Relaxed structures: TiPtGe2

A uniaxial stress strained TiPtGe2 along [010]. Positive strain is tensile. Indices refer to the conventional cell of the ordered crystal (Pmc21). The atoms and the rest of the lattice relaxed, so that the only stress is the imposed one.

TiPtGe2 (Pmc21), relaxed in PBEsol (GPAW):
{"group": "Pmc2_1", "cell": {"a": 3.351, "b": 6.433, "c": 6.054}, "sites": [["Ge", "2a", 0, 0.3071, 0.179], ["Ge", "2b", 0.5, 0.176, 0.8191], ["Pt", "2a", 0, 0.0713, 0.509], ["Ti", "2b", 0.5, 0.4372, 0.4929]]}

TiPtGe2 (Pmc21), relaxed in optB88-vdW (VASP):
{"group": "Pmc2_1", "cell": {"a": 3.527, "b": 6.38, "c": 6.13}, "sites": [["Ge", "2a", 0, 0.3192, 0.1834], ["Ge", "2b", 0.5, 0.1694, 0.8158], ["Pt", "2a", 0, 0.0712, 0.5095], ["Ti", "2b", 0.5, 0.4366, 0.4913]]}

TiPtGe2 (Pmc21), -3% uniaxial strain along [010], relaxed in PBEsol (GPAW):
{"group": "Pmc2_1", "cell": {"a": 3.443, "b": 6.24, "c": 6.07}, "sites": [["Ge", "2a", 0, 0.3138, 0.1792], ["Ge", "2b", 0.5, 0.1707, 0.8191], ["Pt", "2a", 0, 0.0723, 0.511], ["Ti", "2b", 0.5, 0.434, 0.4908]]}

TiPtGe2 (Pmc21), -1.5% uniaxial strain along [010], relaxed in PBEsol (GPAW):
{"group": "Pmc2_1", "cell": {"a": 3.391, "b": 6.337, "c": 6.067}, "sites": [["Ge", "2a", 0, 0.3101, 0.179], ["Ge", "2b", 0.5, 0.1738, 0.8191], ["Pt", "2a", 0, 0.0719, 0.51], ["Ti", "2b", 0.5, 0.4357, 0.4919]]}

TiPtGe2 (Pmc21), +1.5% uniaxial strain along [010], relaxed in PBEsol (GPAW):
{"group": "Pmc2_1", "cell": {"a": 3.305, "b": 6.53, "c": 6.05}, "sites": [["Ge", "2a", 0, 0.3039, 0.1792], ["Ge", "2b", 0.5, 0.1783, 0.8189], ["Pt", "2a", 0, 0.0709, 0.5081], ["Ti", "2b", 0.5, 0.4389, 0.4938]]}

TiPtGe2 (Pmc21), +3% uniaxial strain along [010], relaxed in PBEsol (GPAW):
{"group": "Pmc2_1", "cell": {"a": 3.163, "b": 6.626, "c": 6.184}, "sites": [["Ge", "2a", 0, 0.2954, 0.1798], ["Ge", "2b", 0.5, 0.1838, 0.8172], ["Pt", "2a", 0, 0.0715, 0.5071], ["Ti", "2b", 0.5, 0.4396, 0.496]]}

TiPtGe2 (Pmc21), +3% uniaxial strain along [010], relaxed in optB88-vdW (VASP) (doubtful: it relaxed to a cell whose proportions differ from the given one's by over 8%):
{"group": "Pmc2_1", "cell": {"a": 3.47, "b": 6.565, "c": 6.075}, "sites": [["Ge", "2a", 0, 0.3147, 0.1838], ["Ge", "2b", 0.5, 0.1731, 0.8157], ["Pt", "2a", 0, 0.0697, 0.5073], ["Ti", "2b", 0.5, 0.44, 0.4932]]}

TiPtGe2 (Pmc21), +3% uniaxial strain along [010], other dimensions held, relaxed in PBEsol (GPAW):
{"group": "Pmc2_1", "cell": {"a": 3.351, "b": 6.626, "c": 6.055}, "sites": [["Ge", "2a", 0, 0.304, 0.1809], ["Ge", "2b", 0.5, 0.1762, 0.8174], ["Pt", "2a", 0, 0.0693, 0.507], ["Ti", "2b", 0.5, 0.4406, 0.4948]]}
